Relaxed structures: ScIrCoIn

In ScIrCoIn, every Sc atom was replaced by Ti or Lu. Each began in the structure of ScIrCoIn, and the atoms and the lattice relaxed within its symmetry.

ScIrCoIn (F-43m), relaxed in optB86b-vdW (VASP):
{"group": "F-43m", "cell": {"a": 6.315}, "sites": [["Co", "4c", 0.25, 0.25, 0.25], ["In", "4b", 0, 0, 0.5], ["Ir", "4d", 0.25, 0.25, 0.75], ["Sc", "4a", 0, 0, 0]]}

ScIrCoIn (F-43m), relaxed in OFR2 (VASP):
{"group": "F-43m", "cell": {"a": 6.287}, "sites": [["Co", "4c", 0.25, 0.25, 0.25], ["In", "4b", 0, 0, 0.5], ["Ir", "4d", 0.25, 0.25, 0.75], ["Sc", "4a", 0, 0, 0]]}

TiIrCoIn (F-43m), spin-polarized, relaxed in PBEsol (our DFT code):
{"group": "F-43m", "cell": {"a": 6.172}, "sites": [["Co", "4c", 0.25, 0.25, 0.25], ["In", "4b", 0, 0, 0.5], ["Ir", "4d", 0.25, 0.25, 0.75], ["Ti", "4a", 0, 0, 0]]}

TiIrCoIn (F-43m), spin-polarized, relaxed in OFR2 (VASP):
{"group": "F-43m", "cell": {"a": 6.188}, "sites": [["Co", "4c", 0.25, 0.25, 0.25], ["In", "4b", 0, 0, 0.5], ["Ir", "4d", 0.25, 0.25, 0.75], ["Ti", "4a", 0, 0, 0]]}

TiIrCoIn (F-43m), spin-polarized, relaxed in HSE06 (our DFT code):
{"group": "F-43m", "cell": {"a": 6.248}, "sites": [["Co", "4c", 0.25, 0.25, 0.25], ["In", "4b", 0, 0, 0.5], ["Ir", "4d", 0.25, 0.25, 0.75], ["Ti", "4a", 0, 0, 0]]}

LuIrCoIn (F-43m), relaxed in PBEsol (our DFT code):
{"group": "F-43m", "cell": {"a": 6.402}, "sites": [["Co", "4c", 0.25, 0.25, 0.25], ["In", "4b", 0, 0, 0.5], ["Ir", "4d", 0.25, 0.25, 0.75], ["Lu", "4a", 0, 0, 0]]}

LuIrCoIn (F-43m), relaxed in optB86b-vdW (VASP):
{"group": "F-43m", "cell": {"a": 6.447}, "sites": [["Co", "4c", 0.25, 0.25, 0.25], ["In", "4b", 0, 0, 0.5], ["Ir", "4d", 0.25, 0.25, 0.75], ["Lu", "4a", 0, 0, 0]]}

LuIrCoIn (F-43m), relaxed in OFR2 (VASP):
{"group": "F-43m", "cell": {"a": 6.41}, "sites": [["Co", "4c", 0.25, 0.25, 0.25], ["In", "4b", 0, 0, 0.5], ["Ir", "4d", 0.25, 0.25, 0.75], ["Lu", "4a", 0, 0, 0]]}

LuIrCoIn (F-43m), relaxed in HSE06 (our DFT code):
{"group": "F-43m", "cell": {"a": 6.45}, "sites": [["Co", "4c", 0.25, 0.25, 0.25], ["In", "4b", 0, 0, 0.5], ["Ir", "4d", 0.25, 0.25, 0.75], ["Lu", "4a", 0, 0, 0]]}

TiIrCoIn (F-43m), held on the lattice of ScIrCoIn, spin-polarized, relaxed in r2SCAN (our DFT code):
{"group": "F-43m", "cell": {"a": 6.312}, "sites": [["Co", "4c", 0.25, 0.25, 0.25], ["In", "4b", 0, 0, 0.5], ["Ir", "4d", 0.25, 0.25, 0.75], ["Ti", "4a", 0, 0, 0]]}

TiIrCoIn (F-43m), held on the lattice of ScIrCoIn, spin-polarized, relaxed in PBEsol (our DFT code):
{"group": "F-43m", "cell": {"a": 6.274}, "sites": [["Co", "4c", 0.25, 0.25, 0.25], ["In", "4b", 0, 0, 0.5], ["Ir", "4d", 0.25, 0.25, 0.75], ["Ti", "4a", 0, 0, 0]]}

TiIrCoIn (F-43m), held on the lattice of ScIrCoIn, spin-polarized, relaxed in OFR2 (VASP):
{"group": "F-43m", "cell": {"a": 6.287}, "sites": [["Co", "4c", 0.25, 0.25, 0.25], ["In", "4b", 0, 0, 0.5], ["Ir", "4d", 0.25, 0.25, 0.75], ["Ti", "4a", 0, 0, 0]]}
